Relaxed structures: Sn2PtS3Se3

Hydrostatic pressure was applied to Sn2PtS3Se3. The atoms and the lattice relaxed at each pressure.

Sn2PtS3Se3 (P3m1), relaxed in optPBE-vdW (VASP):
{"group": "P3m1", "cell": {"a": 3.77, "c": 17.774}, "sites": [["Pt", "1a", 0, 0, 0.0095], ["S", "1b", "1/3", "2/3", 0.0759], ["S", "1c", "2/3", "1/3", 0.2341], ["S", "1c", "2/3", "1/3", 0.5861], ["Se", "1b", "1/3", "2/3", 0.4097], ["Se", "1b", "1/3", "2/3", 0.762], ["Se", "1c", "2/3", "1/3", 0.9361], ["Sn", "1a", 0, 0, 0.3173], ["Sn", "1a", 0, 0, 0.6694]]}

Sn2PtS3Se3 (P3m1), at 1.5 GPa, relaxed in HSE06+D3 (VASP):
{"group": "P3m1", "cell": {"a": 3.673, "c": 16.897}, "sites": [["Pt", "1a", 0, 0, 0.0084], ["S", "1b", "1/3", "2/3", 0.0765], ["S", "1c", "2/3", "1/3", 0.2321], ["S", "1c", "2/3", "1/3", 0.5853], ["Se", "1b", "1/3", "2/3", 0.4117], ["Se", "1b", "1/3", "2/3", 0.7652], ["Se", "1c", "2/3", "1/3", 0.9331], ["Sn", "1a", 0, 0, 0.3171], ["Sn", "1a", 0, 0, 0.6705]]}

Sn2PtS3Se3 (P3m1), at 1.5 GPa, relaxed in rev-vdW-DF2 (VASP):
{"group": "P3m1", "cell": {"a": 3.732, "c": 16.299}, "sites": [["Pt", "1a", 0, 0, 0.0106], ["S", "1b", "1/3", "2/3", 0.0815], ["S", "1c", "2/3", "1/3", 0.2245], ["S", "1c", "2/3", "1/3", 0.5806], ["Se", "1b", "1/3", "2/3", 0.4145], ["Se", "1b", "1/3", "2/3", 0.7714], ["Se", "1c", "2/3", "1/3", 0.9314], ["Sn", "1a", 0, 0, 0.3146], ["Sn", "1a", 0, 0, 0.6708]]}

Sn2PtS3Se3 (P3m1), at 1.5 GPa, relaxed in r2SCAN+D3(BJ) (VASP):
{"group": "P3m1", "cell": {"a": 3.69, "c": 16.78}, "sites": [["Pt", "1a", 0, 0, 0.0099], ["S", "1b", "1/3", "2/3", 0.0792], ["S", "1c", "2/3", "1/3", 0.2307], ["S", "1c", "2/3", "1/3", 0.5829], ["Se", "1b", "1/3", "2/3", 0.4127], ["Se", "1b", "1/3", "2/3", 0.7653], ["Se", "1c", "2/3", "1/3", 0.933], ["Sn", "1a", 0, 0, 0.3169], ["Sn", "1a", 0, 0, 0.6694]]}

Sn2PtS3Se3 (P3m1), at 1.5 GPa, relaxed in optPBE-vdW (VASP):
{"group": "P3m1", "cell": {"a": 3.756, "c": 16.966}, "sites": [["Pt", "1a", 0, 0, 0.0095], ["S", "1b", "1/3", "2/3", 0.0788], ["S", "1c", "2/3", "1/3", 0.2302], ["S", "1c", "2/3", "1/3", 0.5824], ["Se", "1b", "1/3", "2/3", 0.4136], ["Se", "1b", "1/3", "2/3", 0.7664], ["Se", "1c", "2/3", "1/3", 0.9327], ["Sn", "1a", 0, 0, 0.3171], ["Sn", "1a", 0, 0, 0.6695]]}

Sn2PtS3Se3 (P3m1), at 3 GPa, relaxed in HSE06+D3 (VASP):
{"group": "P3m1", "cell": {"a": 3.662, "c": 16.394}, "sites": [["Pt", "1a", 0, 0, 0.009], ["S", "1b", "1/3", "2/3", 0.0791], ["S", "1c", "2/3", "1/3", 0.2292], ["S", "1c", "2/3", "1/3", 0.5826], ["Se", "1b", "1/3", "2/3", 0.4139], ["Se", "1b", "1/3", "2/3", 0.7679], ["Se", "1c", "2/3", "1/3", 0.9314], ["Sn", "1a", 0, 0, 0.3166], ["Sn", "1a", 0, 0, 0.6703]]}

Sn2PtS3Se3 (P3m1), at 3 GPa, relaxed in rev-vdW-DF2 (VASP):
{"group": "P3m1", "cell": {"a": 3.722, "c": 15.905}, "sites": [["Pt", "1a", 0, 0, 0.0107], ["S", "1b", "1/3", "2/3", 0.0832], ["S", "1c", "2/3", "1/3", 0.2228], ["S", "1c", "2/3", "1/3", 0.5783], ["Se", "1b", "1/3", "2/3", 0.4168], ["Se", "1b", "1/3", "2/3", 0.7733], ["Se", "1c", "2/3", "1/3", 0.9297], ["Sn", "1a", 0, 0, 0.3147], ["Sn", "1a", 0, 0, 0.6705]]}

Sn2PtS3Se3 (P3m1), at 3 GPa, relaxed in r2SCAN+D3(BJ) (VASP):
{"group": "P3m1", "cell": {"a": 3.679, "c": 16.355}, "sites": [["Pt", "1a", 0, 0, 0.0102], ["S", "1b", "1/3", "2/3", 0.0811], ["S", "1c", "2/3", "1/3", 0.2283], ["S", "1c", "2/3", "1/3", 0.581], ["Se", "1b", "1/3", "2/3", 0.4145], ["Se", "1b", "1/3", "2/3", 0.7677], ["Se", "1c", "2/3", "1/3", 0.9314], ["Sn", "1a", 0, 0, 0.3165], ["Sn", "1a", 0, 0, 0.6694]]}

Sn2PtS3Se3 (P3m1), at 3 GPa, relaxed in optPBE-vdW (VASP):
{"group": "P3m1", "cell": {"a": 3.745, "c": 16.441}, "sites": [["Pt", "1a", 0, 0, 0.0099], ["S", "1b", "1/3", "2/3", 0.0811], ["S", "1c", "2/3", "1/3", 0.227], ["S", "1c", "2/3", "1/3", 0.58], ["Se", "1b", "1/3", "2/3", 0.4157], ["Se", "1b", "1/3", "2/3", 0.7695], ["Se", "1c", "2/3", "1/3", 0.9307], ["Sn", "1a", 0, 0, 0.3164], ["Sn", "1a", 0, 0, 0.6697]]}

Sn2PtS3Se3 (P3m1), at 4.5 GPa, relaxed in HSE06+D3 (VASP):
{"group": "P3m1", "cell": {"a": 3.652, "c": 16.028}, "sites": [["Pt", "1a", 0, 0, 0.0094], ["S", "1b", "1/3", "2/3", 0.081], ["S", "1c", "2/3", "1/3", 0.2269], ["S", "1c", "2/3", "1/3", 0.5809], ["Se", "1b", "1/3", "2/3", 0.4154], ["Se", "1b", "1/3", "2/3", 0.77], ["Se", "1c", "2/3", "1/3", 0.93], ["Sn", "1a", 0, 0, 0.3161], ["Sn", "1a", 0, 0, 0.6704]]}

Sn2PtS3Se3 (P3m1), at 4.5 GPa, relaxed in rev-vdW-DF2 (VASP):
{"group": "P3m1", "cell": {"a": 3.712, "c": 15.607}, "sites": [["Pt", "1a", 0, 0, 0.0109], ["S", "1b", "1/3", "2/3", 0.0845], ["S", "1c", "2/3", "1/3", 0.2214], ["S", "1c", "2/3", "1/3", 0.5766], ["Se", "1b", "1/3", "2/3", 0.4185], ["Se", "1b", "1/3", "2/3", 0.7748], ["Se", "1c", "2/3", "1/3", 0.9284], ["Sn", "1a", 0, 0, 0.3147], ["Sn", "1a", 0, 0, 0.6703]]}

Sn2PtS3Se3 (P3m1), at 4.5 GPa, relaxed in r2SCAN+D3(BJ) (VASP):
{"group": "P3m1", "cell": {"a": 3.668, "c": 16.027}, "sites": [["Pt", "1a", 0, 0, 0.0103], ["S", "1b", "1/3", "2/3", 0.0826], ["S", "1c", "2/3", "1/3", 0.2264], ["S", "1c", "2/3", "1/3", 0.5795], ["Se", "1b", "1/3", "2/3", 0.4159], ["Se", "1b", "1/3", "2/3", 0.7696], ["Se", "1c", "2/3", "1/3", 0.93], ["Sn", "1a", 0, 0, 0.3161], ["Sn", "1a", 0, 0, 0.6695]]}

Sn2PtS3Se3 (P3m1), at 4.5 GPa, relaxed in optPBE-vdW (VASP):
{"group": "P3m1", "cell": {"a": 3.735, "c": 16.057}, "sites": [["Pt", "1a", 0, 0, 0.0102], ["S", "1b", "1/3", "2/3", 0.0828], ["S", "1c", "2/3", "1/3", 0.2247], ["S", "1c", "2/3", "1/3", 0.5782], ["Se", "1b", "1/3", "2/3", 0.4173], ["Se", "1b", "1/3", "2/3", 0.7718], ["Se", "1c", "2/3", "1/3", 0.9292], ["Sn", "1a", 0, 0, 0.316], ["Sn", "1a", 0, 0, 0.6697]]}
